Relaxed structures: LaCrO3

In LaCrO3, every Cr atom was replaced by Al, Mn or Co. Each began in the structure of LaCrO3, and the atoms and the lattice relaxed within its symmetry.

LaMnO3 (R-3), spin-polarized, not the ground state, unstable to distortion according to a learned potential, relaxed in r2SCAN (VASP):
{"group": "R-3", "cell": {"a": 5.591, "c": 13.317}, "sites": [["La", "6c", 0, 0, 0.2486], ["Mn", "3a", 0, 0, 0], ["Mn", "3b", 0, 0, 0.5], ["O", "18f", 0.0195, 0.4396, 0.7479]]}

LaAlO3 (R-3c), held on the lattice of LaCrO3, relaxed in r2SCAN (VASP):
{"group": "R-3c", "cell": {"a": 5.533, "c": 13.283}, "sites": [["Al", "6b", 0, 0, 0], ["La", "6a", 0, 0, 0.25], ["O", "18e", 0, 0.457, 0.75]]}

LaAlO3 (R-3c), held on the lattice of LaCrO3, relaxed in PBEsol (VASP):
{"group": "R-3c", "cell": {"a": 5.477, "c": 13.12}, "sites": [["Al", "6b", 0, 0, 0], ["La", "6a", 0, 0, 0.25], ["O", "18e", 0, 0.4548, 0.75]]}
